Relaxed structures: Mg2SnS4

Biaxial strain was applied to Mg2SnS4 in the (100) plane. Positive strain is tensile. Indices refer to the conventional cell of the ordered crystal (I-42m). The atoms and the rest of the lattice relaxed, so that the only stress is the imposed one.

Mg2SnS4 (I-42m), relaxed in LDA (SIESTA):
{"group": "I-42m", "cell": {"a": 5.657, "c": 10.429}, "sites": [["Mg", "4d", 0, 0.5, 0.25], ["S", "8i", 0.2381, 0.2381, 0.3842], ["Sn", "2a", 0, 0, 0]]}

Mg2SnS4 (I-42m), +1.2% biaxial strain in the (100) plane, relaxed in HSE06 (VASP):
{"group": "I222", "cell": {"a": 5.746, "b": 5.902, "c": 10.642}, "sites": [["Mg", "4j", 0, 0.5, 0.2475], ["S", "8k", 0.245, 0.2412, 0.8766], ["Sn", "2a", 0, 0, 0]]}

Mg2SnS4 (I-42m), +1.2% biaxial strain in the (100) plane, relaxed in PBEsol (Quantum ESPRESSO):
{"group": "I222", "cell": {"a": 5.703, "b": 5.86, "c": 10.524}, "sites": [["Mg", "4j", 0, 0.5, 0.2473], ["S", "8k", 0.2479, 0.2524, 0.3792], ["Sn", "2a", 0, 0, 0]]}

Mg2SnS4 (I-42m), +1.2% biaxial strain in the (100) plane, relaxed in r2SCAN (VASP):
{"group": "I222", "cell": {"a": 5.718, "b": 5.875, "c": 10.65}, "sites": [["Mg", "4j", 0, 0.5, 0.2475], ["S", "8k", 0.248, 0.244, 0.8772], ["Sn", "2a", 0, 0, 0]]}

Mg2SnS4 (I-42m), +1.2% biaxial strain in the (100) plane, relaxed in LDA (SIESTA):
{"group": "I222", "cell": {"a": 5.566, "b": 5.727, "c": 10.549}, "sites": [["Mg", "4j", 0, 0.5, 0.2471], ["S", "8k", 0.236, 0.2415, 0.3837], ["Sn", "2a", 0, 0, 0]]}

Mg2SnS4 (I-42m), +2.4% biaxial strain in the (100) plane, relaxed in HSE06 (VASP):
{"group": "I222", "cell": {"a": 5.657, "b": 5.972, "c": 10.768}, "sites": [["Mg", "4j", 0, 0.5, 0.2452], ["S", "8k", 0.2461, 0.2385, 0.8761], ["Sn", "2a", 0, 0, 0]]}

Mg2SnS4 (I-42m), +2.4% biaxial strain in the (100) plane, relaxed in PBEsol (Quantum ESPRESSO):
{"group": "I222", "cell": {"a": 5.61, "b": 5.93, "c": 10.649}, "sites": [["Mg", "4j", 0, 0.5, 0.2447], ["S", "8k", 0.2464, 0.2554, 0.3787], ["Sn", "2a", 0, 0, 0]]}

Mg2SnS4 (I-42m), +2.4% biaxial strain in the (100) plane, relaxed in r2SCAN (VASP):
{"group": "I222", "cell": {"a": 5.628, "b": 5.945, "c": 10.777}, "sites": [["Mg", "4j", 0, 0.5, 0.2452], ["S", "8k", 0.2492, 0.2413, 0.8767], ["Sn", "2a", 0, 0, 0]]}

Mg2SnS4 (I-42m), +2.4% biaxial strain in the (100) plane, relaxed in LDA (SIESTA):
{"group": "I222", "cell": {"a": 5.469, "b": 5.795, "c": 10.674}, "sites": [["Mg", "4j", 0, 0.5, 0.2443], ["S", "8k", 0.2337, 0.2448, 0.3831], ["Sn", "2a", 0, 0, 0]]}

Mg2SnS4 (I-42m), +3.6% biaxial strain in the (100) plane, relaxed in HSE06 (VASP):
{"group": "I222", "cell": {"a": 5.564, "b": 6.042, "c": 10.894}, "sites": [["Mg", "4j", 0, 0.5, 0.243], ["S", "8k", 0.2473, 0.236, 0.8757], ["Sn", "2a", 0, 0, 0]]}

Mg2SnS4 (I-42m), +3.6% biaxial strain in the (100) plane, relaxed in PBEsol (Quantum ESPRESSO):
{"group": "I222", "cell": {"a": 5.513, "b": 5.999, "c": 10.774}, "sites": [["Mg", "4j", 0, 0.5, 0.2423], ["S", "8k", 0.2448, 0.2582, 0.3781], ["Sn", "2a", 0, 0, 0]]}

Mg2SnS4 (I-42m), +3.6% biaxial strain in the (100) plane, relaxed in r2SCAN (VASP):
{"group": "I222", "cell": {"a": 5.533, "b": 6.014, "c": 10.903}, "sites": [["Mg", "4j", 0, 0.5, 0.243], ["S", "8k", 0.2496, 0.2613, 0.3763], ["Sn", "2a", 0, 0, 0]]}

Mg2SnS4 (I-42m), +3.6% biaxial strain in the (100) plane, relaxed in LDA (SIESTA):
{"group": "I222", "cell": {"a": 5.365, "b": 5.863, "c": 10.799}, "sites": [["Mg", "4j", 0, 0.5, 0.2417], ["S", "8k", 0.2312, 0.248, 0.3824], ["Sn", "2a", 0, 0, 0]]}

Mg2SnS4 (I-42m), +3.6% biaxial strain in the (100) plane, other dimensions held, relaxed in HSE06 (VASP):
{"group": "I222", "cell": {"a": 5.832, "b": 6.042, "c": 10.894}, "sites": [["Mg", "4j", 0, 0.5, 0.2471], ["S", "8k", 0.2371, 0.2327, 0.8733], ["Sn", "2a", 0, 0, 0]]}

Mg2SnS4 (I-42m), +3.6% biaxial strain in the (100) plane, other dimensions held, relaxed in PBEsol (Quantum ESPRESSO):
{"group": "I222", "cell": {"a": 5.791, "b": 5.999, "c": 10.774}, "sites": [["Mg", "4j", 0, 0.5, 0.2468], ["S", "8k", 0.2437, 0.2386, 0.8755], ["Sn", "2a", 0, 0, 0]]}

Mg2SnS4 (I-42m), +3.6% biaxial strain in the (100) plane, other dimensions held, relaxed in r2SCAN (VASP):
{"group": "I222", "cell": {"a": 5.805, "b": 6.014, "c": 10.903}, "sites": [["Mg", "4j", 0, 0.5, 0.247], ["S", "8k", 0.24, 0.2355, 0.8739], ["Sn", "2a", 0, 0, 0]]}

Mg2SnS4 (I-42m), +3.6% biaxial strain in the (100) plane, other dimensions held, relaxed in LDA (SIESTA):
{"group": "I222", "cell": {"a": 5.66, "b": 5.863, "c": 10.799}, "sites": [["Mg", "4j", 0, 0.5, 0.2465], ["S", "8k", 0.2444, 0.2508, 0.38], ["Sn", "2a", 0, 0, 0]]}
